Tetragonal MgGa2PbN4 from first principles

MgGa2PbN4 was modelled from MgGa2SnN4 (I-42m) by replacing Sn by Pb.

The geometry is from r2SCAN (VASP, 520 eV cutoff) under symmetry constraints. Single-point runs followed with the hybrid HSE06 (VASP).

Computing times, on virtual CPUs of a shared Intel Xeon server
Method | k-points | One run
r2SCAN (VASP) | 7×7×7 | not given
GLLB-SC (GPAW) | 7×7×7 | 2.6 min on 2 CPUs
mTASK (VASP) | 7×7×7 | not given
HSE06 (VASP) | 4×4×4 | not given
LC-ωPBE (VASP) | 4×4×4 | not given
One run is the wall time to compute the 8-atom cell from scratch, at fixed geometry with those k-points, plus any analysis of its bands, orbitals and charges, which differs between methods.

Spin-orbit coupling is left out of the gap, though the crystal holds Pb. A mobility here is the drift mobility that phonons alone allow, with no impurities, defects or alloy disorder; a Hall mobility can be 0.6 to 2 times that. It is from the Boltzmann equation at the r2SCAN geometry, with bands fitted to a separate HSE06 run and spin–orbit coupling added. The phonons and couplings are PBEsol's, as the program for them takes no meta-GGA. The phonons are adjusted to match the speeds of sound and zone-centre vibrations of r2SCAN (VASP), and PBEsol's permittivity is lowered by a rule tuned to measured ones. In tests with r2SCAN the mobility was 0.7 to 1.2 times the highest measured one for the purest crystals (Si, Ge, GaAs and InP). Across 33 crystals this ratio was typically 1.3, as it was with PBEsol, and between 0.8 and 5 in four cases out of five. A change of under about 10% can be numerical.

data_MgGa2PbN4
_symmetry_space_group_name_H-M 'I-42m'
_symmetry_Int_Tables_number 121
_cell_length_a 4.683
_cell_length_b 4.683
_cell_length_c 9.575
_cell_angle_alpha 90
_cell_angle_beta 90
_cell_angle_gamma 90
loop_
_atom_site_label
_atom_site_fract_x
_atom_site_fract_y
_atom_site_fract_z
N1 0.2609 0.2609 0.362
Mg1 0 0 0
Ga1 0 0.5 0.25
Pb1 0 0 0.5

Property | Method and value
Band gap (eV) | r2SCAN gives 0.88, HSE06 gives 1.60
Formation energy (eV/atom) | r2SCAN gives −0.330
Volume per atom (Å³) | r2SCAN gives 13.12
Electron mobility at 300 K (mean over directions), in cm²/(V s) | r2SCAN gives 1269

In r2SCAN the gap is direct; the valence edge is mainly N p; the conduction edge is mainly N s and N p. LC-ωPBE typically makes a semiconductor's gap 4.5 eV too wide. The hybrid LC-ωPBE in the program VASP disagrees on the band gap, giving 6.52 eV.

At 0 K, r2SCAN finds no imaginary vibration at the zone centre.